Relaxed structures: In4As3Sb

In In4As3Sb, every In atom was replaced by Al or Ga. Each began in the structure of In4As3Sb, and the atoms and the lattice relaxed within its symmetry.

In4As3Sb (Amm2), relaxed in vdW-DF-C09 (SIESTA):
{"group": "Amm2", "cell": {"a": 4.406, "b": 8.823, "c": 12.465}, "sites": [["As", "2b", 0.5, 0, 0.9998], ["As", "4d", 0, 0.2486, 0.25], ["In", "2a", 0, 0, 0.1238], ["In", "2a", 0, 0, 0.6346], ["In", "4e", 0.5, 0.2412, 0.8711], ["Sb", "2b", 0.5, 0, 0.4995]]}

Al4As3Sb (Amm2), relaxed in PBE (GPAW):
{"group": "Amm2", "cell": {"a": 4.144, "b": 8.289, "c": 11.711}, "sites": [["Al", "2a", 0, 0, 0.1239], ["Al", "2a", 0, 0, 0.6354], ["Al", "4e", 0.5, 0.2402, 0.8705], ["As", "2b", 0.5, 0, 0.9999], ["As", "4d", 0, 0.2488, 0.2501], ["Sb", "2b", 0.5, 0, 0.4996]]}

Al4As3Sb (Amm2), relaxed in vdW-DF-C09 (SIESTA):
{"group": "Amm2", "cell": {"a": 4.125, "b": 8.252, "c": 11.66}, "sites": [["Al", "2a", 0, 0, 0.1236], ["Al", "2a", 0, 0, 0.6358], ["Al", "4e", 0.5, 0.2403, 0.8704], ["As", "2b", 0.5, 0, 0.9997], ["As", "4d", 0, 0.2483, 0.2502], ["Sb", "2b", 0.5, 0, 0.4998]]}

Ga4As3Sb (Amm2), relaxed in PBE (GPAW) (doubtful):
{"group": "Amm2", "cell": {"a": 4.161, "b": 8.328, "c": 11.765}, "sites": [["As", "2b", 0.5, 0, 0.9995], ["As", "4d", 0, 0.2498, 0.25], ["Ga", "2a", 0, 0, 0.124], ["Ga", "2a", 0, 0, 0.6344], ["Ga", "4e", 0.5, 0.2413, 0.8711], ["Sb", "2b", 0.5, 0, 0.4999]]}

Ga4As3Sb (Amm2), relaxed in vdW-DF-C09 (SIESTA):
{"group": "Amm2", "cell": {"a": 4.123, "b": 8.251, "c": 11.655}, "sites": [["As", "2b", 0.5, 0, 0.9992], ["As", "4d", 0, 0.2494, 0.2501], ["Ga", "2a", 0, 0, 0.1237], ["Ga", "2a", 0, 0, 0.6351], ["Ga", "4e", 0.5, 0.2412, 0.8709], ["Sb", "2b", 0.5, 0, 0.5]]}

Ga4As3Sb (Amm2), held on the lattice of In4As3Sb, relaxed in PBE (GPAW):
{"group": "Amm2", "cell": {"a": 4.443, "b": 8.894, "c": 12.568}, "sites": [["As", "2b", 0.5, 0, 0.9983], ["As", "4d", 0, 0.2474, 0.7502], ["Ga", "2a", 0, 0, 0.1236], ["Ga", "2a", 0, 0, 0.6337], ["Ga", "4e", 0.5, 0.2416, 0.8716], ["Sb", "2b", 0.5, 0, 0.5008]]}

Ga4As3Sb (Amm2), held on the lattice of In4As3Sb, relaxed in vdW-DF-C09 (SIESTA):
{"group": "Amm2", "cell": {"a": 4.406, "b": 8.823, "c": 12.465}, "sites": [["As", "2b", 0.5, 0, 0.9984], ["As", "4d", 0, 0.2477, 0.7502], ["Ga", "2a", 0, 0, 0.1237], ["Ga", "2a", 0, 0, 0.6339], ["Ga", "4e", 0.5, 0.2416, 0.8715], ["Sb", "2b", 0.5, 0, 0.5007]]}
